Relaxed structures: HfSnPt2Se8

In HfSnPt2Se8, one Hf atom in 4 was replaced by V, In or Bi. All runs used one cell of 48 atoms, in which the atoms and the lattice relaxed.

HfSnPt2Se8 (P2/m), relaxed in r2SCAN+D3(BJ):
{"group": "P2/m", "cell": {"a": 6.385, "b": 3.757, "c": 11.864, "beta": 90.0}, "sites": [["Hf", "1h", 0.5, 0.5, 0.5], ["Pt", "1a", 0, 0, 0], ["Pt", "1c", 0, 0, 0.5], ["Se", "2m", 0.3146, 0, 0.1286], ["Se", "2m", 0.323, 0, 0.6292], ["Se", "2n", 0.1457, 0.5, 0.3791], ["Se", "2n", 0.1472, 0.5, 0.8832], ["Sn", "1e", 0.5, 0.5, 0]]}

HfSnPt2Se8 (P2/m), relaxed in rVV10:
{"group": "P2/m", "cell": {"a": 6.538, "b": 3.841, "c": 11.671, "beta": 90.19}, "sites": [["Hf", "1h", 0.5, 0.5, 0.5], ["Pt", "1a", 0, 0, 0], ["Pt", "1c", 0, 0, 0.5], ["Se", "2m", 0.3144, 0, 0.134], ["Se", "2m", 0.3262, 0, 0.6332], ["Se", "2n", 0.1462, 0.5, 0.8791], ["Se", "2n", 0.1476, 0.5, 0.3752], ["Sn", "1e", 0.5, 0.5, 0]]}

HfSnPt2Se8 (P2/m), relaxed in HSE06+D3(BJ):
{"group": "P2/m", "cell": {"a": 6.307, "b": 3.725, "c": 11.284, "beta": 90.34}, "sites": [["Hf", "1h", 0.5, 0.5, 0.5], ["Pt", "1a", 0, 0, 0], ["Pt", "1c", 0, 0, 0.5], ["Se", "2m", 0.3139, 0, 0.8653], ["Se", "2m", 0.3214, 0, 0.3637], ["Se", "2n", 0.1458, 0.5, 0.6266], ["Se", "2n", 0.1487, 0.5, 0.1212], ["Sn", "1e", 0.5, 0.5, 0]]}

V substituting for Hf in HfSnPt2Se8 (P2/m), 1 in 4, spin-polarized, relaxed in r2SCAN+D3(BJ):
{"group": "C2/m", "cell": {"a": 12.836, "b": 15.02, "c": 13.199, "beta": 119.01}, "sites": [["Hf", "2d", 0, 0.5, 0.5], ["Hf", "4h", 0, 0.2492, 0.5], ["Pt", "4g", 0, 0.125, 0], ["Pt", "4g", 0, 0.375, 0], ["Pt", "8j", 0.2467, 0.3752, 0.5007], ["Se", "4i", 0.0127, 0.5, 0.8798], ["Se", "4i", 0.0148, 0, 0.8806], ["Se", "4i", 0.23, 0, 0.6132], ["Se", "4i", 0.2372, 0.5, 0.6249], ["Se", "8j", 0.0142, 0.2497, 0.8804], ["Se", "8j", 0.0182, 0.3745, 0.366], ["Se", "8j", 0.0283, 0.1197, 0.3765], ["Se", "8j", 0.2224, 0.1254, 0.1318], ["Se", "8j", 0.2227, 0.3756, 0.1313], ["Se", "8j", 0.2377, 0.247, 0.6232], ["Sn", "4e", 0.25, 0.25, 0], ["Sn", "4i", 0.2494, 0.5, 0.9988], ["V", "2c", 0, 0, 0.5]]}

V substituting for Hf in HfSnPt2Se8 (P2/m), 1 in 4, spin-polarized, relaxed in rVV10:
{"group": "C2/m", "cell": {"a": 13.127, "b": 15.35, "c": 13.161, "beta": 119.79}, "sites": [["Hf", "2d", 0, 0.5, 0.5], ["Hf", "4h", 0, 0.2452, 0.5], ["Pt", "4g", 0, 0.1249, 0], ["Pt", "4g", 0, 0.3749, 0], ["Pt", "8j", 0.2492, 0.3752, 0.4994], ["Se", "4i", 0.1108, 0, 0.3825], ["Se", "4i", 0.1117, 0.5, 0.3729], ["Se", "4i", 0.1342, 0, 0.1245], ["Se", "4i", 0.1353, 0.5, 0.1227], ["Se", "8j", 0.0882, 0.3746, 0.8633], ["Se", "8j", 0.0893, 0.1243, 0.8642], ["Se", "8j", 0.1117, 0.2489, 0.3734], ["Se", "8j", 0.1352, 0.2503, 0.1234], ["Se", "8j", 0.1506, 0.1179, 0.6295], ["Se", "8j", 0.1536, 0.3735, 0.6349], ["Sn", "4e", 0.25, 0.25, 0], ["Sn", "4i", 0.2496, 0.5, 0.9983], ["V", "2c", 0, 0, 0.5]]}

V substituting for Hf in HfSnPt2Se8 (P2/m), 1 in 4, spin-polarized, relaxed in r2SCAN+rVV10:
{"group": "C2/m", "cell": {"a": 12.841, "b": 15.029, "c": 13.22, "beta": 118.92}, "sites": [["Hf", "2d", 0, 0.5, 0.5], ["Hf", "4h", 0, 0.2497, 0.5], ["Pt", "4g", 0, 0.125, 0], ["Pt", "4g", 0, 0.375, 0], ["Pt", "8j", 0.2464, 0.3752, 0.5008], ["Se", "4i", 0.0128, 0.5, 0.8799], ["Se", "4i", 0.0149, 0, 0.8808], ["Se", "4i", 0.23, 0, 0.6129], ["Se", "4i", 0.237, 0.5, 0.6249], ["Se", "8j", 0.0143, 0.2496, 0.8805], ["Se", "8j", 0.0181, 0.3747, 0.3659], ["Se", "8j", 0.029, 0.1199, 0.3769], ["Se", "8j", 0.2222, 0.1254, 0.1317], ["Se", "8j", 0.2224, 0.3756, 0.1311], ["Se", "8j", 0.2376, 0.2467, 0.6231], ["Sn", "4e", 0.25, 0.25, 0], ["Sn", "4i", 0.2493, 0.5, 0.9987], ["V", "2c", 0, 0, 0.5]]}

In substituting for Hf in HfSnPt2Se8 (P2/m), 1 in 4, relaxed in r2SCAN+D3(BJ):
{"group": "C2/m", "cell": {"a": 12.878, "b": 15.129, "c": 13.156, "beta": 119.23}, "sites": [["Hf", "2d", 0, 0.5, 0.5], ["Hf", "4h", 0, 0.2555, 0.5], ["In", "2c", 0, 0, 0.5], ["Pt", "4g", 0, 0.1248, 0], ["Pt", "4g", 0, 0.375, 0], ["Pt", "8j", 0.2434, 0.3744, 0.5018], ["Se", "4i", 0.0124, 0.5, 0.8796], ["Se", "4i", 0.0149, 0, 0.8813], ["Se", "4i", 0.2369, 0.5, 0.6268], ["Se", "4i", 0.2409, 0, 0.6143], ["Se", "8j", 0.0136, 0.2499, 0.8804], ["Se", "8j", 0.0138, 0.3773, 0.3628], ["Se", "8j", 0.0335, 0.131, 0.3715], ["Se", "8j", 0.2223, 0.1255, 0.1322], ["Se", "8j", 0.2228, 0.3757, 0.1308], ["Se", "8j", 0.2371, 0.2444, 0.6229], ["Sn", "4e", 0.25, 0.25, 0], ["Sn", "4i", 0.2488, 0.5, 0.9979]]}

In substituting for Hf in HfSnPt2Se8 (P2/m), 1 in 4, relaxed in rVV10:
{"group": "C2/m", "cell": {"a": 13.189, "b": 15.492, "c": 13.117, "beta": 120.17}, "sites": [["Hf", "2d", 0, 0.5, 0.5], ["Hf", "4h", 0, 0.2572, 0.5], ["In", "2c", 0, 0, 0.5], ["Pt", "4g", 0, 0.1251, 0], ["Pt", "4g", 0, 0.3753, 0], ["Pt", "8j", 0.2413, 0.3742, 0.4979], ["Se", "4i", 0.107, 0.5, 0.3694], ["Se", "4i", 0.1254, 0, 0.3825], ["Se", "4i", 0.134, 0, 0.124], ["Se", "4i", 0.1351, 0.5, 0.1227], ["Se", "8j", 0.0877, 0.3743, 0.8633], ["Se", "8j", 0.089, 0.1241, 0.8642], ["Se", "8j", 0.1114, 0.2442, 0.3738], ["Se", "8j", 0.1345, 0.2503, 0.1235], ["Se", "8j", 0.1518, 0.3778, 0.6411], ["Se", "8j", 0.1628, 0.1326, 0.6319], ["Sn", "4e", 0.25, 0.25, 0], ["Sn", "4i", 0.2492, 0.5, 0.9981]]}

In substituting for Hf in HfSnPt2Se8 (P2/m), 1 in 4, relaxed in r2SCAN+rVV10:
{"group": "C2/m", "cell": {"a": 12.883, "b": 15.134, "c": 13.18, "beta": 119.19}, "sites": [["Hf", "2d", 0, 0.5, 0.5], ["Hf", "4h", 0, 0.2556, 0.5], ["In", "2c", 0, 0, 0.5], ["Pt", "4g", 0, 0.1248, 0], ["Pt", "4g", 0, 0.3749, 0], ["Pt", "8j", 0.2432, 0.3744, 0.5017], ["Se", "4i", 0.0123, 0.5, 0.8797], ["Se", "4i", 0.0149, 0, 0.8815], ["Se", "4i", 0.2368, 0.5, 0.6266], ["Se", "4i", 0.241, 0, 0.6142], ["Se", "8j", 0.0136, 0.2499, 0.8805], ["Se", "8j", 0.0137, 0.3773, 0.3628], ["Se", "8j", 0.0338, 0.131, 0.3718], ["Se", "8j", 0.2222, 0.1256, 0.1322], ["Se", "8j", 0.2226, 0.3757, 0.1307], ["Se", "8j", 0.2371, 0.2444, 0.6227], ["Sn", "4e", 0.25, 0.25, 0], ["Sn", "4i", 0.2488, 0.5, 0.9977]]}

In substituting for Hf in HfSnPt2Se8 (P2/m), 1 in 4, relaxed in HSE06+D3(BJ):
{"group": "C2/m", "cell": {"a": 12.729, "b": 14.995, "c": 12.648, "beta": 119.95}, "sites": [["Hf", "2d", 0, 0.5, 0.5], ["Hf", "4h", 0, 0.256, 0.5], ["In", "2c", 0, 0, 0.5], ["Pt", "4g", 0, 0.1248, 0], ["Pt", "4g", 0, 0.375, 0], ["Pt", "8j", 0.2415, 0.3742, 0.5011], ["Se", "4i", 0.0107, 0.5, 0.8754], ["Se", "4i", 0.014, 0, 0.8775], ["Se", "4i", 0.2396, 0.5, 0.632], ["Se", "4i", 0.2434, 0, 0.6189], ["Se", "8j", 0.0093, 0.3775, 0.3551], ["Se", "8j", 0.0121, 0.2499, 0.8765], ["Se", "8j", 0.0325, 0.1309, 0.3669], ["Se", "8j", 0.2248, 0.1258, 0.1381], ["Se", "8j", 0.2255, 0.376, 0.1362], ["Se", "8j", 0.2398, 0.2443, 0.628], ["Sn", "4e", 0.25, 0.25, 0], ["Sn", "4i", 0.2484, 0.5, 0.9969]]}

Bi substituting for Hf in HfSnPt2Se8 (P2/m), 1 in 4, relaxed in r2SCAN+D3(BJ):
{"group": "C2/m", "cell": {"a": 12.87, "b": 15.139, "c": 13.311, "beta": 118.9}, "sites": [["Bi", "2c", 0, 0, 0.5], ["Hf", "2d", 0, 0.5, 0.5], ["Hf", "4h", 0, 0.2586, 0.5], ["Pt", "4g", 0, 0.125, 0], ["Pt", "4g", 0, 0.375, 0], ["Pt", "8j", 0.2399, 0.3739, 0.4998], ["Se", "4i", 0.0138, 0.5, 0.8819], ["Se", "4i", 0.0152, 0, 0.8825], ["Se", "4i", 0.2354, 0.5, 0.6247], ["Se", "4i", 0.2474, 0.5, 0.3797], ["Se", "8j", 0.0117, 0.3779, 0.362], ["Se", "8j", 0.0144, 0.2501, 0.8823], ["Se", "8j", 0.0373, 0.1359, 0.3728], ["Se", "8j", 0.2217, 0.1256, 0.1304], ["Se", "8j", 0.2223, 0.3756, 0.1295], ["Se", "8j", 0.2365, 0.2445, 0.6217], ["Sn", "4e", 0.25, 0.25, 0], ["Sn", "4i", 0.2496, 0.5, 0.9985]]}

Bi substituting for Hf in HfSnPt2Se8 (P2/m), 1 in 4, relaxed in rVV10:
{"group": "C2/m", "cell": {"a": 13.207, "b": 15.518, "c": 13.184, "beta": 120.02}, "sites": [["Bi", "2c", 0, 0, 0.5], ["Hf", "2d", 0, 0.5, 0.5], ["Hf", "4h", 0, 0.2585, 0.5], ["Pt", "4g", 0, 0.1251, 0], ["Pt", "4g", 0, 0.3753, 0], ["Pt", "8j", 0.2393, 0.3738, 0.501], ["Se", "4i", 0.1073, 0.5, 0.3715], ["Se", "4i", 0.1304, 0, 0.3748], ["Se", "4i", 0.1335, 0, 0.1228], ["Se", "4i", 0.1349, 0.5, 0.122], ["Se", "8j", 0.088, 0.3742, 0.8641], ["Se", "8j", 0.0896, 0.1241, 0.865], ["Se", "8j", 0.1117, 0.2442, 0.3744], ["Se", "8j", 0.1336, 0.2501, 0.1222], ["Se", "8j", 0.1498, 0.3781, 0.6429], ["Se", "8j", 0.1667, 0.1374, 0.6311], ["Sn", "4e", 0.25, 0.25, 0], ["Sn", "4i", 0.2486, 0.5, 0.9981]]}

Bi substituting for Hf in HfSnPt2Se8 (P2/m), 1 in 4, relaxed in r2SCAN+rVV10:
{"group": "C2/m", "cell": {"a": 12.873, "b": 15.143, "c": 13.338, "beta": 118.84}, "sites": [["Bi", "2c", 0, 0, 0.5], ["Hf", "2d", 0, 0.5, 0.5], ["Hf", "4h", 0, 0.2587, 0.5], ["Pt", "4g", 0, 0.125, 0], ["Pt", "4g", 0, 0.3751, 0], ["Pt", "8j", 0.2397, 0.3739, 0.4997], ["Se", "4i", 0.0138, 0.5, 0.882], ["Se", "4i", 0.0153, 0, 0.8827], ["Se", "4i", 0.2353, 0.5, 0.6245], ["Se", "4i", 0.2473, 0.5, 0.3799], ["Se", "8j", 0.0117, 0.3779, 0.3622], ["Se", "8j", 0.0144, 0.2501, 0.8824], ["Se", "8j", 0.0377, 0.1359, 0.3731], ["Se", "8j", 0.2215, 0.1256, 0.1303], ["Se", "8j", 0.2221, 0.3757, 0.1293], ["Se", "8j", 0.2364, 0.2445, 0.6215], ["Sn", "4e", 0.25, 0.25, 0], ["Sn", "4i", 0.2496, 0.5, 0.9983]]}

Bi substituting for Hf in HfSnPt2Se8 (P2/m), 1 in 4, relaxed in HSE06+D3(BJ):
{"group": "C2/m", "cell": {"a": 12.722, "b": 15.037, "c": 12.673, "beta": 119.56}, "sites": [["Bi", "2c", 0, 0, 0.5], ["Hf", "2d", 0, 0.5, 0.5], ["Hf", "4h", 0, 0.2584, 0.5], ["Pt", "4g", 0, 0.1249, 0], ["Pt", "4g", 0, 0.375, 0], ["Pt", "8j", 0.238, 0.3739, 0.4987], ["Se", "4i", 0.0122, 0.5, 0.8769], ["Se", "4i", 0.014, 0, 0.8776], ["Se", "4i", 0.2379, 0.5, 0.6304], ["Se", "4i", 0.2445, 0.5, 0.3733], ["Se", "8j", 0.0073, 0.3781, 0.3535], ["Se", "8j", 0.0127, 0.25, 0.8774], ["Se", "8j", 0.0364, 0.1362, 0.3669], ["Se", "8j", 0.224, 0.1257, 0.1368], ["Se", "8j", 0.2249, 0.3758, 0.136], ["Se", "8j", 0.2391, 0.2444, 0.6275], ["Sn", "4e", 0.25, 0.25, 0], ["Sn", "4i", 0.2495, 0.5, 0.9982]]}
